Monoclinic Tb2Fe17C2 from first principles

The starting structure is Materials Project mp-1217725.

VASP relaxed the atoms and the lattice in PBE, with PBE PAW potentials (C, Fe_pv, Tb_3), a 520 eV cutoff, Gaussian smearing of 0.1 eV and 4×4×4 k-points along the computed cell's own vectors. The spins are collinear and spin–orbit coupling is left out, so no moment has an orbital part. An atom's moment is the part within a sphere round it, so the atoms' moments needn't add up to the cell's. In a test, such moments on V to Ni lay typically 0.2 to 0.4 μB from measured ordered moments.

Computing times, on virtual CPUs of a shared server
Method | k-points | Work | Runs | Total CPU time
PBE (VASP) | 4×4×4 | 1 cell of 21 atoms, relaxed | 2 | 3 h
A total includes any relaxation, mostly from another method's geometry, and further runs for band edges, spin states, other properties or references, whose cells and meshes can differ.

The 4f electrons of Tb are frozen in the core, as in Tb³⁺, so no computed moment includes theirs. By Hund's rules the free ion has 9 μB, from spin and orbit together, and a crystal's field can lower that. The PBE formation energy is against the pure elements, each relaxed by the same method, and has no fitted corrections. In a test on known compounds, such values lay typically 0.05 eV per atom from measured enthalpies, and over 0.18 in one case of ten. It doesn't show whether the crystal is stable against other compounds.

The crystal is monoclinic (C2/m). Its 21-atom cell in extended XYZ format, in Å:
21
Lattice="4.8121 -4.2918 -0.0059 4.8121 4.2918 -0.0059 -0.9637 0 6.4023" pbc="T T T"
C 1.924 2.146 3.198
C 1.924 -2.146 3.198
Fe 8.605 0 0.604
Fe 0.056 0 5.787
Fe 3.178 0 0.923
Fe 5.124 -2.183 4.21
Fe 5.124 2.183 4.21
Fe 5.482 0 5.468
Fe 3.536 2.183 2.181
Fe 3.536 -2.183 2.181
Fe 4.812 -1.852 -0.006
Fe 7.554 -1.216 4.566
Fe 1.106 -1.216 1.824
Fe 1.106 1.216 1.824
Fe 7.554 1.216 4.566
Fe 4.812 1.852 -0.006
Fe -0.482 0 3.201
Fe 2.406 -2.146 -0.003
Fe 2.406 2.146 -0.003
Tb 5.959 0 2.14
Tb 2.701 0 4.251

Spin moments in μB, without the 4f electrons of Tb, in the same order of atoms:
PBE: −0.14 −0.14 2.61 2.61 2.55 2.07 2.07 2.55 2.07 2.07 2.38 1.70 1.70 1.70 1.70 2.38 2.50 2.30 2.30 −0.36 −0.36

Property | Method and value
Net spin moment of the 21-atom cell, without the 4f electrons of Tb | PBE gives 35.57 μB
Formation energy | PBE gives −0.060 eV/atom
Volume | PBE gives 12.59 Å³ per atom

In PBE the state given has antiparallel spins that don't cancel, and no gap or one of under 0.1 eV. Its spins started with sizes of 3 μB on Fe. The crystal was relaxed from a start with parallel spins. No other order was tried, so the true one is left open. The relaxation kept the symmetry of the atoms and their starting spins. Any distortions of under 0.02 Å were then averaged out.